Relaxed structures: KSeO2F

In KSeO2F, every F atom was replaced by H, Cl or Br. Each began in the structure of KSeO2F, and the atoms and the lattice relaxed within its symmetry.

KSeO2F (P21/m), relaxed in PBEsol (our DFT code):
{"group": "P2_1/m", "cell": {"a": 4.463, "b": 6.043, "c": 7.136, "beta": 107.99}, "sites": [["F", "2e", 0.1309, 0.25, 0.0835], ["K", "2e", 0.1679, 0.75, 0.3283], ["O", "4f", 0.3474, 0.5306, 0.7047], ["Se", "2e", 0.419, 0.75, 0.8501]]}

KSeO2F (P21/m), relaxed in LDA (CP2K):
{"group": "P2_1/m", "cell": {"a": 4.332, "b": 5.904, "c": 6.812, "beta": 107.58}, "sites": [["F", "2e", 0.1044, 0.25, 0.083], ["K", "2e", 0.1702, 0.75, 0.3281], ["O", "4f", 0.3445, 0.5239, 0.706], ["Se", "2e", 0.4193, 0.75, 0.8579]]}

KSeO2H (P21/m), relaxed in r2SCAN (our DFT code):
{"group": "P2_1/m", "cell": {"a": 4.076, "b": 6.188, "c": 6.933, "beta": 100.18}, "sites": [["H", "2e", 0.2402, 0.25, 0.0771], ["K", "2e", 0.2057, 0.75, 0.3644], ["O", "4f", 0.3175, 0.532, 0.7299], ["Se", "2e", 0.3783, 0.75, 0.8776]]}

KSeO2H (P21/m), relaxed in HSE06 (our DFT code):
{"group": "P2_1/m", "cell": {"a": 4.131, "b": 6.219, "c": 7.249, "beta": 101.1}, "sites": [["H", "2e", 0.2614, 0.25, 0.0762], ["K", "2e", 0.2065, 0.75, 0.3653], ["O", "4f", 0.3216, 0.5339, 0.7222], ["Se", "2e", 0.365, 0.75, 0.8625]]}

KSeO2H (P21/m), relaxed in LDA (CP2K):
{"group": "P2_1/m", "cell": {"a": 3.836, "b": 6.104, "c": 6.546, "beta": 101.27}, "sites": [["H", "2e", 0.1863, 0.25, 0.0543], ["K", "2e", 0.2048, 0.75, 0.376], ["O", "4f", 0.3285, 0.5261, 0.7449], ["Se", "2e", 0.4044, 0.75, 0.9057]]}

KSeO2Cl (P21/m), relaxed in HSE06 (our DFT code):
{"group": "P2_1/m", "cell": {"a": 5.161, "b": 5.781, "c": 8.269, "beta": 94.57}, "sites": [["Cl", "2e", 0.2491, 0.25, 0.8705], ["K", "2e", 0.2667, 0.75, 0.6483], ["O", "4f", 0.2319, 0.5244, 0.339], ["Se", "2e", 0.2178, 0.75, 0.2203]]}

KSeO2Cl (P21/m), relaxed in LDA (CP2K):
{"group": "P2_1/m", "cell": {"a": 4.977, "b": 5.49, "c": 7.383, "beta": 90.53}, "sites": [["Cl", "2e", 0.246, 0.25, 0.0932], ["K", "2e", 0.2471, 0.75, 0.3347], ["O", "4f", 0.2517, 0.5085, 0.6594], ["Se", "2e", 0.2531, 0.75, 0.7941]]}

KSeO2Br (P21/m), unstable to distortion according to a learned potential, relaxed in r2SCAN (our DFT code):
{"group": "P2_1/m", "cell": {"a": 5.328, "b": 5.718, "c": 7.959, "beta": 90.19}, "sites": [["Br", "2e", 0.2489, 0.25, 0.1001], ["K", "2e", 0.2454, 0.75, 0.3419], ["O", "4f", 0.249, 0.5204, 0.6553], ["Se", "2e", 0.25, 0.75, 0.779]]}

KSeO2Br (P21/m), unstable to distortion according to a learned potential, relaxed in HSE06 (our DFT code):
{"group": "P2_1/m", "cell": {"a": 5.394, "b": 5.878, "c": 8.455, "beta": 91.43}, "sites": [["Br", "2e", 0.2403, 0.25, 0.8779], ["K", "2e", 0.2125, 0.75, 0.6447], ["O", "4f", 0.224, 0.5282, 0.3452], ["Se", "2e", 0.2254, 0.75, 0.2293]]}

KSeO2Br (P21/m), unstable to distortion according to a learned potential, relaxed in LDA (CP2K):
{"group": "P2_1/m", "cell": {"a": 5.137, "b": 5.514, "c": 7.672, "beta": 90.14}, "sites": [["Br", "2e", 0.2489, 0.25, 0.0821], ["K", "2e", 0.2491, 0.75, 0.3409], ["O", "4f", 0.2506, 0.5091, 0.6506], ["Se", "2e", 0.2508, 0.75, 0.7806]]}

KSeO2H (P21/m), held on the lattice of KSeO2F, relaxed in PBEsol (our DFT code):
{"group": "P2_1/m", "cell": {"a": 4.463, "b": 6.043, "c": 7.136, "beta": 107.99}, "sites": [["H", "2e", 0.2418, 0.25, 0.0448], ["K", "2e", 0.1981, 0.75, 0.3607], ["O", "4f", 0.3415, 0.5251, 0.7252], ["Se", "2e", 0.3925, 0.75, 0.8741]]}

KSeO2H (P21/m), held on the lattice of KSeO2F, relaxed in r2SCAN (our DFT code):
{"group": "P2_1/m", "cell": {"a": 4.533, "b": 5.991, "c": 7.078, "beta": 107.46}, "sites": [["H", "2e", 0.2634, 0.25, 0.0493], ["K", "2e", 0.1986, 0.75, 0.3557], ["O", "4f", 0.3356, 0.5245, 0.7202], ["Se", "2e", 0.3828, 0.75, 0.8686]]}

KSeO2H (P21/m), held on the lattice of KSeO2F, relaxed in HSE06 (our DFT code):
{"group": "P2_1/m", "cell": {"a": 4.536, "b": 6.111, "c": 7.342, "beta": 107.46}, "sites": [["H", "2e", 0.2179, 0.25, 0.9489], ["K", "2e", 0.1633, 0.25, 0.3608], ["O", "4f", 0.3738, 0.0298, 0.7167], ["Se", "2e", 0.4779, 0.25, 0.8572]]}

KSeO2H (P21/m), held on the lattice of KSeO2F, relaxed in LDA (CP2K):
{"group": "P2_1/m", "cell": {"a": 4.331, "b": 5.903, "c": 6.811, "beta": 107.57}, "sites": [["H", "2e", 0.2319, 0.25, 0.0312], ["K", "2e", 0.2012, 0.75, 0.3646], ["O", "4f", 0.3424, 0.5179, 0.732], ["Se", "2e", 0.3965, 0.75, 0.8895]]}
